Relaxed structures: Zn2SSe

The amount of I in strained Zn2SSe was varied, by putting it in place of one Se atom in cells of 36 and 16 atoms. In each cell the atoms and the lattice normal to the strained plane relaxed.

Zn2SSe (P3m1), under +1% of biaxial strain in the (0001) plane, relaxed in PBE:
{"group": "P3m1", "cell": {"a": 3.985, "c": 6.444}, "sites": [["S", "1b", "1/3", "2/3", 0.3771], ["Se", "1c", "2/3", "1/3", 0.8744], ["Zn", "1b", "1/3", "2/3", 0.0105], ["Zn", "1c", "2/3", "1/3", 0.488]]}

Zn2SSe (P3m1), under +1% of biaxial strain in the (0001) plane, relaxed in r2SCAN+rVV10:
{"group": "P3m1", "cell": {"a": 3.985, "c": 6.291}, "sites": [["S", "1b", "1/3", "2/3", 0.3792], ["Se", "1c", "2/3", "1/3", 0.8765], ["Zn", "1b", "1/3", "2/3", 0.0082], ["Zn", "1c", "2/3", "1/3", 0.4861]]}

I substituting for Se in Zn2SSe (P3m1), under +1% of biaxial strain in the (0001) plane, 11.1% I, relaxed in PBE:
{"group": "R3m", "cell": {"a": 11.955, "c": 19.561}, "sites": [["I", "3a", 0, 0, 0.5986], ["S", "9b", 0.2208, 0.4416, 0.4307], ["S", "9b", 0.2214, 0.4429, 0.0946], ["S", "9b", 0.2216, 0.1108, 0.0963], ["Se", "3a", 0, 0, 0.2644], ["Se", "3a", 0, 0, 0.9303], ["Se", "18c", 0.0009, 0.3358, 0.598], ["Zn", "3a", 0, 0, 0.0592], ["Zn", "3a", 0, 0, 0.3929], ["Zn", "3a", 0, 0, 0.7459], ["Zn", "9b", 0.209, 0.4181, 0.2127], ["Zn", "9b", 0.2212, 0.1106, 0.2178], ["Zn", "9b", 0.2219, 0.4438, 0.5519], ["Zn", "18c", 0.0018, 0.3339, 0.7266]]}

I substituting for Se in Zn2SSe (P3m1), under +1% of biaxial strain in the (0001) plane, 11.1% I, relaxed in r2SCAN+rVV10:
{"group": "R3m", "cell": {"a": 11.955, "c": 19.059}, "sites": [["I", "3a", 0, 0, 0.5975], ["S", "9b", 0.2207, 0.4413, 0.4296], ["S", "9b", 0.2215, 0.1108, 0.0955], ["S", "9b", 0.2216, 0.4431, 0.0942], ["Se", "3a", 0, 0, 0.2638], ["Se", "3a", 0, 0, 0.9294], ["Se", "18c", 0.0011, 0.3362, 0.5973], ["Zn", "3a", 0, 0, 0.0596], ["Zn", "3a", 0, 0, 0.3938], ["Zn", "3a", 0, 0, 0.7464], ["Zn", "9b", 0.2087, 0.4175, 0.2139], ["Zn", "9b", 0.2211, 0.1106, 0.2184], ["Zn", "9b", 0.2219, 0.4438, 0.5522], ["Zn", "18c", 0.0013, 0.3339, 0.7273]]}

I substituting for Se in Zn2SSe (P3m1), under +1% of biaxial strain in the (0001) plane, 25% I, relaxed in PBE:
16
Lattice="-1.9978 3.4482 -6.6832 1.9873 -3.4543 -6.6832 -7.9703 0 -0.0062" pbc="T T T"
S -5.978 1.169 -10.855
S -2.023 1.133 -10.835
Zn -5.991 -1.158 -10.427
Zn -2 -1.153 -10.107
Se -1.989 -1.111 -7.566
Se -7.999 2.284 -7.555
Se -3.95 2.284 -7.566
I -5.985 -1.154 -7.541
Zn -0.273 -2.459 -6.466
Zn -3.727 -2.439 -6.489
Zn -1.999 1.147 -6.546
Zn -5.969 1.443 -6.489
S -5.957 1.144 -4.172
S -2.022 1.133 -4.181
Zn -5.997 -1.162 -3.445
Zn -1.993 -1.152 -3.424

I substituting for Se in Zn2SSe (P3m1), under +1% of biaxial strain in the (0001) plane, 25% I, relaxed in r2SCAN+rVV10:
16
Lattice="-1.9963 3.4491 -6.4827 1.9888 -3.4534 -6.4827 -7.9703 0 -0.0042" pbc="T T T"
S -2.019 1.135 -10.509
S -5.975 1.162 -10.505
Zn -5.989 -1.157 -10.084
Zn -2.003 -1.15 -9.831
I -5.979 -1.151 -7.272
Se -1.99 -1.102 -7.339
Se -8.006 2.28 -7.324
Se -3.942 2.279 -7.339
Zn -1.994 1.15 -6.366
Zn -3.689 -2.461 -6.3
Zn -0.303 -2.476 -6.298
Zn -5.969 1.487 -6.3
S -5.963 1.149 -4.022
S -2.018 1.136 -4.036
Zn -5.996 -1.161 -3.367
Zn -1.994 -1.157 -3.348
